MgScCu2 (Fm-3m)

The starting structure is a calculated one from the Open Quantum Materials Database.

The geometry is from r2SCAN (our DFT code, 500 eV cutoff) under symmetry constraints. Values from the hybrid HSE06 (our DFT code) and PBEsol (our DFT code) follow a separate relaxation.

Computing times, on virtual CPUs of a shared AMD EPYC server
Method | k-points | One run
r2SCAN (our DFT code) | 11×11×11 | 22 s on 1 CPU
PBEsol (our DFT code) | 11×11×11 | 13 s on 1 CPU
rSCAN (VASP) | 11×11×11 | not given
r2SCAN-L (VASP) | 11×11×11 | not given
HSEsol (our DFT code) | 9×9×9 | 24 s on 4 CPUs
HSE06 (our DFT code) | 9×9×9 | 27 s on 4 CPUs
One run is the wall time to compute the 4-atom cell from scratch, at fixed geometry with those k-points, plus any analysis of its bands, orbitals and charges, which differs between methods.

The plasma energy is the unscreened one, from the bands' slopes on the Fermi surface, which was sampled on a fine grid of its own, and not on the k-mesh. It is not the plasmon's energy, which is shifted by transitions between bands. Among metals that have been measured, Drude fits to optical data mostly come within 10% of such values for simple and noble metals. They are up to about 40% lower for transition metals and their compounds, and lower still for strongly correlated ones. The resistivity is only the part that phonons cause in a perfect, ordered crystal, by the Boltzmann equation with harmonic phonons and no thermal expansion. ABINIT's is scaled to our DFT code's PBEsol plasma energy. In tests, half of 74 compounds measured 1.1 to 2 times r2SCAN's value, or 1.2 to 2.1 times PBEsol's, in part from their defects. A quarter measured more, carbides often several times as much, and a few about a third less than was computed. HSE06 tends to make a metal's bands too wide and its moments too large, so a GGA is often nearer to measurement.

The crystal is cubic (Fm-3m). Its primitive cell in POSCAR format:
MgScCu2
1.0
0 3.1737 3.1737
3.1737 0 3.1737
3.1737 3.1737 0
Mg Sc Cu
1 1 2
Direct
0.5 0.5 0.5
0 0 0
0.25 0.25 0.25
0.75 0.75 0.75

Property | r2SCAN | HSE06 | PBEsol
Formation energy (eV/atom) | −0.208 | −0.206 | −0.200
Volume per atom (Å³) | 15.98 | 16.49 | 15.68
Resistivity from phonons at 300 K (mean over directions), in μΩ cm | 13.6 | n/a | 13.9
Drude plasma energy (mean over directions), in eV | 5.76 | n/a | 5.59

It has no band gap in r2SCAN. It has none in HSEsol or HSE06 either.

At 0 K, r2SCAN finds no imaginary vibration in a supercell of 256 atoms.